Relaxed structures: Cu2CdSnO4

Shear strain was applied to Cu2CdSnO4 between [1-100] and [11-20]. The strain is the decrease of the right angle between them, in hundredths of a radian. Only the atoms relaxed in the strained cells.

Cu2CdSnO4 (P-3m1), +1.2% shear strain between [1-100] and [11-20], spin-polarized, relaxed in PBEsol (VASP):
{"group": "P-1", "cell": {"a": 3.394, "b": 3.412, "c": 11.489, "alpha": 90.0, "beta": 90.0, "gamma": 119.48}, "sites": [["Cd", "1a", 0, 0, 0], ["Cu", "2i", 0.3333, 0.6657, 0.7494], ["O", "2i", 0.3333, 0.6652, 0.9019], ["O", "2i", 0.3334, 0.6653, 0.5883], ["Sn", "1b", 0, 0, 0.5]]}

Cu2CdSnO4 (P-3m1), +2.4% shear strain between [1-100] and [11-20], spin-polarized, relaxed in PBEsol (VASP):
{"group": "P-1", "cell": {"a": 3.376, "b": 3.412, "c": 11.489, "alpha": 90.0, "beta": 90.0, "gamma": 118.97}, "sites": [["Cd", "1a", 0, 0, 0], ["Cu", "2i", 0.3334, 0.6646, 0.7494], ["O", "2i", 0.3334, 0.6636, 0.9019], ["O", "2i", 0.3334, 0.6638, 0.5883], ["Sn", "1b", 0, 0, 0.5]]}

Cu2CdSnO4 (P-3m1), +3.6% shear strain between [1-100] and [11-20], spin-polarized, relaxed in PBEsol (VASP):
{"group": "P-1", "cell": {"a": 3.359, "b": 3.412, "c": 11.489, "alpha": 90.0, "beta": 90.0, "gamma": 118.44}, "sites": [["Cd", "1a", 0, 0, 0], ["Cu", "2i", 0.3336, 0.6635, 0.7494], ["O", "2i", 0.3335, 0.662, 0.9019], ["O", "2i", 0.3336, 0.6624, 0.5883], ["Sn", "1b", 0, 0, 0.5]]}
